Relaxed structures: InAlN2

One point defect at a time was put into InAlN2: Al vacancy; Al-on-In antisite; Li interstitial. The perfect cell has 36 atoms. Its lattice was held, and the atoms relaxed.

A neutral Li interstitial in InAlN2 (P3m1), 36-atom cell, relaxed in r2SCAN (VASP):
{"group": "R3m", "cell": {"a": 9.927, "c": 16.369}, "sites": [["Al", "9b", 0.2169, 0.4337, 0.9461], ["Al", "9b", 0.2216, 0.4432, 0.6089], ["Al", "9b", 0.2221, 0.111, 0.6105], ["In", "9b", 0.1034, 0.5517, 0.7738], ["In", "9b", 0.1084, 0.5542, 0.444], ["In", "9b", 0.1109, 0.2217, 0.443], ["Li", "3a", 0, 0, 0.2056], ["N", "9b", 0.1093, 0.2186, 0.9752], ["N", "9b", 0.1099, 0.2197, 0.3087], ["N", "9b", 0.11, 0.555, 0.3102], ["N", "9b", 0.2153, 0.1076, 0.1648], ["N", "9b", 0.2203, 0.1102, 0.4973], ["N", "9b", 0.2222, 0.4444, 0.4958]]}

A neutral Li interstitial in InAlN2 (P3m1), 36-atom cell, relaxed in PBEsol (VASP):
{"group": "R3m", "cell": {"a": 9.922, "c": 16.346}, "sites": [["Al", "9b", 0.2169, 0.4338, 0.9375], ["Al", "9b", 0.2216, 0.4431, 0.6001], ["Al", "9b", 0.2221, 0.1111, 0.6018], ["In", "9b", 0.1032, 0.5516, 0.7648], ["In", "9b", 0.1084, 0.5542, 0.4349], ["In", "9b", 0.1109, 0.2217, 0.4338], ["Li", "3a", 0, 0, 0.1958], ["N", "9b", 0.1092, 0.2183, 0.9665], ["N", "9b", 0.1098, 0.2197, 0.2998], ["N", "9b", 0.11, 0.555, 0.3014], ["N", "9b", 0.2154, 0.1077, 0.1555], ["N", "9b", 0.2202, 0.1101, 0.488], ["N", "9b", 0.2222, 0.4444, 0.4864]]}
